Relaxed structures: Ti4S4TeSe3

Sheets with different numbers of (0001) layers were taken from layered Ti4S4TeSe3, stacked as in the bulk. Each sheet stands free in vacuum, and its atoms and in-plane lattice relaxed.

A sheet of Ti4S4TeSe3 (P3m1), 1 layer, relaxed in PBE+D3(BJ):
12
Lattice="6.8867 0 0 -3.4433 5.964 0 0 0 16.2623" pbc="T T F"
Te 1.722 4.97 6.47
Se -0.007 1.992 6.743
Se 3.45 1.992 6.743
Se -1.722 4.962 6.743
Ti 0.03 0.017 8.394
Ti 3.413 0.017 8.394
Ti 1.722 2.947 8.394
Ti -1.722 2.982 8.374
S 5.165 0.983 9.709
S 0.009 3.981 9.709
S 3.434 3.981 9.709
S 1.722 0.994 9.754

A sheet of Ti4S4TeSe3 (P3m1), 2 layers, relaxed in PBE+D3(BJ):
24
Lattice="6.8746 0 0 -3.4373 5.9536 0 0 0 22.157" pbc="T T F"
Te 1.719 4.961 6.454
Se -0.008 1.989 6.726
Se 3.446 1.989 6.726
Se -1.719 4.952 6.726
Ti 0.032 0.019 8.375
Ti 3.405 0.019 8.375
Ti 1.719 2.939 8.375
Ti -1.719 2.977 8.359
S 1.719 0.992 9.743
S 5.156 0.982 9.696
S 0.009 3.974 9.696
S 3.428 3.974 9.696
Te 1.719 4.961 12.407
Se -0.004 1.987 12.65
Se 3.442 1.987 12.65
Se -1.719 4.956 12.65
Ti 0.031 0.018 14.301
Ti 3.406 0.018 14.301
Ti 1.719 2.941 14.301
Ti -1.719 2.977 14.272
S 5.156 0.986 15.62
S 0.005 3.972 15.62
S 3.432 3.972 15.62
S 1.719 0.992 15.668

A sheet of Ti4S4TeSe3 (P3m1), 3 layers, relaxed in PBE+D3(BJ):
36
Lattice="6.8706 0 0 -3.4353 5.9501 0 0 0 28.0517" pbc="T T F"
Te 1.718 4.958 6.45
Se -0.009 1.988 6.722
Se 3.444 1.988 6.722
Se -1.718 4.948 6.722
Ti 0.033 0.019 8.372
Ti 3.403 0.019 8.372
Ti 1.718 2.937 8.372
Ti -1.718 2.975 8.357
S 1.718 0.992 9.741
S 5.153 0.981 9.693
S 0.009 3.972 9.693
S 3.426 3.972 9.693
Te 1.718 4.958 12.396
Se -0.006 1.987 12.635
Se 3.441 1.987 12.635
Se -1.718 4.952 12.635
Ti 0.034 0.02 14.282
Ti 3.401 0.02 14.282
Ti 1.718 2.936 14.282
Ti -1.718 2.975 14.258
S 5.153 0.986 15.604
S 0.005 3.97 15.604
S 3.43 3.97 15.604
S 1.718 0.992 15.656
Te 1.718 4.958 18.303
Se -0.005 1.986 18.546
Se 3.44 1.986 18.546
Se -1.718 4.953 18.546
Ti 0.031 0.018 20.198
Ti 3.404 0.018 20.198
Ti 1.718 2.939 20.198
Ti -1.718 2.975 20.17
S 5.153 0.985 21.519
S 0.006 3.97 21.519
S 3.43 3.97 21.519
S 1.718 0.992 21.567
